Relaxed structures: InAlBi2

The Al and In atoms of InAlBi2 were arranged in different patterns on the sites that they share. All patterns used one cell of 16 atoms with 8 of these sites, and the atoms and the lattice relaxed.

InAlBi2 (Fdd2), relaxed in PBEsol (VASP):
{"group": "Fdd2", "cell": {"a": 9.25, "b": 9.265, "c": 12.988}, "sites": [["Al", "8a", 0, 0, 0.4997], ["Bi", "16b", 0.0103, 0.2598, 0.875], ["In", "8a", 0, 0, 0.0002]]}

InAlBi2 (Pmn21), relaxed in PBEsol (VASP):
{"group": "Pmn2_1", "cell": {"a": 4.613, "b": 9.258, "c": 6.522}, "sites": [["Al", "2a", 0, 0.8806, 0.0013], ["Bi", "2a", 0, 0.1133, 0.2652], ["Bi", "2a", 0, 0.6332, 0.2335], ["In", "2a", 0, 0.3661, 0.9999]]}

InAlBi2 (Cm), relaxed in PBEsol (VASP):
{"group": "Cm", "cell": {"a": 7.98, "b": 4.632, "c": 7.999, "beta": 109.26}, "sites": [["Al", "2a", 0.4999, 0, 0.4983], ["Bi", "2a", 0.1201, 0.5, 0.8617], ["Bi", "2a", 0.1293, 0, 0.3874], ["In", "2a", 0.0007, 0, 0.0026]]}

InAlBi2 (Amm2), relaxed in PBEsol (VASP):
{"group": "Amm2", "cell": {"a": 9.256, "b": 9.243, "c": 13.036}, "sites": [["Al", "4c", 0.2437, 0, 0.4993], ["Al", "4d", 0, 0.2488, 0.2494], ["Bi", "2a", 0, 0, 0.3718], ["Bi", "2a", 0, 0, 0.8625], ["Bi", "2b", 0.5, 0, 0.3867], ["Bi", "2b", 0.5, 0, 0.8791], ["Bi", "8f", 0.2401, 0.2413, 0.625], ["In", "4c", 0.2419, 0, 0.0009], ["In", "4e", 0.5, 0.2488, 0.2502]]}
